Relaxed structures: Mn2FeGa

In Mn2FeGa, every Ga atom was replaced by Al, Ge or In. Each began in the structure of Mn2FeGa, and the atoms and the lattice relaxed within its symmetry.

Mn2FeGa (F-43m), spin-polarized, relaxed in LDA (GPAW) (doubtful):
{"group": "F-43m", "cell": {"a": 5.597}, "sites": [["Fe", "4b", 0, 0, 0.5], ["Ga", "4d", 0.25, 0.25, 0.75], ["Mn", "4a", 0, 0, 0], ["Mn", "4c", 0.25, 0.25, 0.25]]}

Mn2FeAl (F-43m), spin-polarized, relaxed in LDA (GPAW) (doubtful):
{"group": "F-43m", "cell": {"a": 5.561}, "sites": [["Al", "4c", 0.25, 0.25, 0.25], ["Fe", "4b", 0, 0, 0.5], ["Mn", "4a", 0, 0, 0], ["Mn", "4d", 0.25, 0.25, 0.75]]}

Mn2FeAl (F-43m), spin-polarized, relaxed in HSE12 (our DFT code) (doubtful):
{"group": "F-43m", "cell": {"a": 6.296}, "sites": [["Al", "4c", 0.25, 0.25, 0.25], ["Fe", "4b", 0, 0, 0.5], ["Mn", "4a", 0, 0, 0], ["Mn", "4d", 0.25, 0.25, 0.75]]}

Mn2FeGe (F-43m), spin-polarized, relaxed in LDA (GPAW) (doubtful):
{"group": "F-43m", "cell": {"a": 5.58}, "sites": [["Fe", "4b", 0, 0, 0.5], ["Ge", "4d", 0.25, 0.25, 0.75], ["Mn", "4a", 0, 0, 0], ["Mn", "4c", 0.25, 0.25, 0.25]]}

Mn2FeGe (F-43m), spin-polarized, relaxed in HSE12 (our DFT code) (doubtful):
{"group": "F-43m", "cell": {"a": 6.284}, "sites": [["Fe", "4b", 0, 0, 0.5], ["Ge", "4d", 0.25, 0.25, 0.75], ["Mn", "4a", 0, 0, 0], ["Mn", "4c", 0.25, 0.25, 0.25]]}

Mn2FeIn (F-43m), spin-polarized, not the ground state, relaxed in HSE12 (our DFT code) (doubtful):
{"group": "F-43m", "cell": {"a": 6.558}, "sites": [["Fe", "4b", 0, 0, 0.5], ["In", "4d", 0.25, 0.25, 0.75], ["Mn", "4a", 0, 0, 0], ["Mn", "4c", 0.25, 0.25, 0.25]]}

Mn2FeAl (F-43m), held on the lattice of Mn2FeGa, spin-polarized, relaxed in PBEsol (our DFT code) (doubtful):
{"group": "F-43m", "cell": {"a": 5.67}, "sites": [["Al", "4c", 0.25, 0.25, 0.25], ["Fe", "4b", 0, 0, 0.5], ["Mn", "4a", 0, 0, 0], ["Mn", "4d", 0.25, 0.25, 0.75]]}

Mn2FeAl (F-43m), held on the lattice of Mn2FeGa, spin-polarized, relaxed in LDA (GPAW) (doubtful):
{"group": "F-43m", "cell": {"a": 5.597}, "sites": [["Al", "4c", 0.25, 0.25, 0.25], ["Fe", "4b", 0, 0, 0.5], ["Mn", "4a", 0, 0, 0], ["Mn", "4d", 0.25, 0.25, 0.75]]}

Mn2FeAl (F-43m), held on the lattice of Mn2FeGa, spin-polarized, relaxed in r2SCAN (our DFT code) (doubtful):
{"group": "F-43m", "cell": {"a": 5.844}, "sites": [["Al", "4d", 0.25, 0.25, 0.75], ["Fe", "4b", 0, 0, 0.5], ["Mn", "4a", 0, 0, 0], ["Mn", "4c", 0.25, 0.25, 0.25]]}

Mn2FeAl (F-43m), held on the lattice of Mn2FeGa, spin-polarized, relaxed in HSE06 (our DFT code) (doubtful):
{"group": "F-43m", "cell": {"a": 6.272}, "sites": [["Al", "4d", 0.25, 0.25, 0.75], ["Fe", "4b", 0, 0, 0.5], ["Mn", "4a", 0, 0, 0], ["Mn", "4c", 0.25, 0.25, 0.25]]}

Mn2FeAl (F-43m), held on the lattice of Mn2FeGa, spin-polarized, relaxed in HSE12 (our DFT code) (doubtful):
{"group": "F-43m", "cell": {"a": 6.298}, "sites": [["Al", "4d", 0.25, 0.25, 0.75], ["Fe", "4b", 0, 0, 0.5], ["Mn", "4a", 0, 0, 0], ["Mn", "4c", 0.25, 0.25, 0.25]]}
